Relaxed structures: InGaAl2N4

One point defect at a time was put into InGaAl2N4: In vacancy; N interstitial. The perfect cell has 64 atoms. Its lattice was held, and the atoms relaxed.

A neutral In vacancy in InGaAl2N4 (P-42m), 64-atom cell, spin-polarized, relaxed in r2SCAN:
{"group": "I-42m", "cell": {"a": 9.115, "c": 18.217}, "sites": [["Al", "16j", 0.0011, 0.2501, 0.6247], ["Al", "16j", 0.0039, 0.2483, 0.876], ["Ga", "8i", 0.247, 0.247, 0.9987], ["Ga", "8i", 0.2487, 0.2487, 0.2496], ["In", "2b", 0, 0, 0.5], ["In", "4c", 0, 0.5, 0], ["In", "4d", 0, 0.5, 0.25], ["In", "4e", 0, 0, 0.2497], ["N", "8i", 0.1313, 0.1313, 0.3191], ["N", "8i", 0.1331, 0.1331, 0.8181], ["N", "8i", 0.1333, 0.1333, 0.5682], ["N", "8i", 0.1341, 0.1341, 0.0702], ["N", "16j", 0.1305, 0.3664, 0.1805], ["N", "16j", 0.1311, 0.3674, 0.4311]]}

A neutral In vacancy in InGaAl2N4 (P-42m), 64-atom cell, spin-polarized, relaxed in PBEsol:
{"group": "I-42m", "cell": {"a": 9.123, "c": 18.185}, "sites": [["Al", "16j", 0.0009, 0.2501, 0.6247], ["Al", "16j", 0.0035, 0.248, 0.8761], ["Ga", "8i", 0.2468, 0.2468, 0.999], ["Ga", "8i", 0.2488, 0.2488, 0.2496], ["In", "2b", 0, 0, 0.5], ["In", "4c", 0, 0.5, 0], ["In", "4d", 0, 0.5, 0.25], ["In", "4e", 0, 0, 0.2496], ["N", "8i", 0.1314, 0.1314, 0.3189], ["N", "8i", 0.1331, 0.1331, 0.8179], ["N", "8i", 0.1331, 0.1331, 0.5682], ["N", "8i", 0.1343, 0.1343, 0.0701], ["N", "16j", 0.1307, 0.3664, 0.1807], ["N", "16j", 0.1311, 0.3674, 0.4313]]}

A neutral N interstitial in InGaAl2N4 (P-42m), 64-atom cell, spin-polarized, relaxed in r2SCAN:
65
Lattice="6.4453 0 -6.4453 6.4453 0 6.4453 -6.4453 -9.1086 0" pbc="T T T"
In 3.203 -4.547 -6.412
Al 1.639 -6.855 -4.855
N 6.433 -1.259 -4.925
Al 4.815 -2.271 -4.829
N 3.215 -5.816 -4.739
N -1.719 -7.852 -3.238
N 1.69 -7.873 -3.243
Ga 3.199 -4.57 -3.232
N 1.682 -3.318 -3.229
N 4.722 -3.32 -3.235
In 6.424 -0.001 -3.23
Ga 9.646 -0.023 -3.216
N 3.204 -5.838 -1.707
N 3.204 -1.272 -1.721
N 9.653 -1.24 -1.671
Al 1.571 -6.856 -1.632
Al 4.833 -6.853 -1.631
Al -1.643 -6.823 -1.634
Al 1.601 -2.299 -1.621
Al 4.812 -2.292 -1.637
Al 8.025 -2.24 -1.581
N -0.027 -5.806 -1.546
N 6.427 -5.805 -1.542
N 6.397 -1.273 -1.549
N 1.407 -7.954 -0.085
N 4.985 -7.893 -0.051
In 3.219 -4.522 -0.068
In 3.215 -9.049 0.018
N -4.903 -7.862 -0.023
N -1.565 -7.863 -0.021
Ga -0.034 -4.567 -0.021
Ga 6.45 -4.561 -0.011
N -1.537 -3.299 0.018
N 1.503 -3.328 0.015
N 4.927 -3.295 -0.012
N 7.955 -3.289 0.003
Ga 6.365 -0.058 -0.038
Ga 0.033 -0.009 -0.006
In 3.207 -0.034 -0.016
N 3.038 -6.357 1.331
Al 1.358 -7 1.536
N -0.086 -5.817 1.503
N 6.532 -5.827 1.481
N 6.424 -1.264 1.515
Al -1.668 -6.857 1.598
Al 4.909 -6.856 1.566
Al 1.59 -2.277 1.616
Al 4.823 -2.282 1.622
Al 8.044 -2.273 1.614
N 3.205 -1.274 1.699
N 9.651 -1.241 1.693
N 3.77 -5.349 1.934
Ga 3.198 -9.097 3.206
N -1.724 -7.878 3.206
N 1.639 -7.873 3.214
In -0.014 -4.563 3.205
In 6.404 -4.571 3.176
In 6.401 -0.048 3.241
N 1.647 -3.251 3.253
N 4.801 -3.19 3.295
Ga 3.233 -4.324 3.413
N 3.191 -5.776 4.75
Al 1.59 -6.827 4.817
Al 4.846 -2.229 4.892
N 6.47 -1.262 4.951

A neutral N interstitial in InGaAl2N4 (P-42m), 64-atom cell, spin-polarized, relaxed in PBEsol:
65
Lattice="6.4512 0 -6.4512 6.4512 0 6.4512 -6.4512 -9.0926 0" pbc="T T T"
In 3.206 -4.538 -6.417
Al 1.642 -6.845 -4.859
N 6.438 -1.254 -4.93
Al 4.819 -2.266 -4.832
N 3.218 -5.803 -4.744
N 1.692 -7.863 -3.245
N -1.722 -7.841 -3.243
Ga 3.202 -4.561 -3.236
N 1.683 -3.316 -3.232
N 4.725 -3.317 -3.238
In 6.429 -0.001 -3.233
Ga 9.655 -0.025 -3.218
N 3.209 -5.827 -1.713
N 3.207 -1.267 -1.724
N 9.662 -1.236 -1.672
Al -1.644 -6.81 -1.637
Al 1.574 -6.844 -1.633
Al 4.838 -6.843 -1.632
Al 1.603 -2.296 -1.623
Al 4.815 -2.288 -1.639
Al 8.031 -2.235 -1.581
N 6.401 -1.268 -1.551
N -0.026 -5.794 -1.546
N 6.433 -5.793 -1.543
N 1.411 -7.943 -0.085
N 4.99 -7.884 -0.051
In 3.22 -4.514 -0.072
In 3.218 -9.033 0.019
N -4.906 -7.852 -0.022
N -1.565 -7.851 -0.022
Ga -0.034 -4.559 -0.02
Ga 6.456 -4.554 -0.01
N -1.538 -3.296 0.019
N 1.504 -3.325 0.015
N 4.932 -3.294 -0.012
N 7.96 -3.286 0.004
Ga 6.37 -0.058 -0.037
Ga 0.035 -0.01 -0.006
In 3.212 -0.035 -0.015
N 3.042 -6.333 1.323
Al 1.36 -6.986 1.537
N -0.088 -5.801 1.505
N 6.538 -5.815 1.482
N 6.429 -1.26 1.516
Al -1.669 -6.846 1.599
Al 4.917 -6.847 1.565
Al 1.591 -2.273 1.617
Al 4.825 -2.281 1.624
Al 8.05 -2.27 1.616
N 3.208 -1.27 1.7
N 9.659 -1.236 1.695
N 3.772 -5.337 1.942
Ga 3.201 -9.08 3.208
N -1.726 -7.869 3.209
N 1.643 -7.859 3.217
In -0.016 -4.554 3.209
In 6.409 -4.564 3.18
In 6.409 -0.048 3.243
N 1.643 -3.245 3.258
N 4.808 -3.186 3.3
Ga 3.233 -4.312 3.421
Al 1.591 -6.815 4.822
N 3.194 -5.764 4.755
Al 4.851 -2.223 4.899
N 6.477 -1.257 4.955
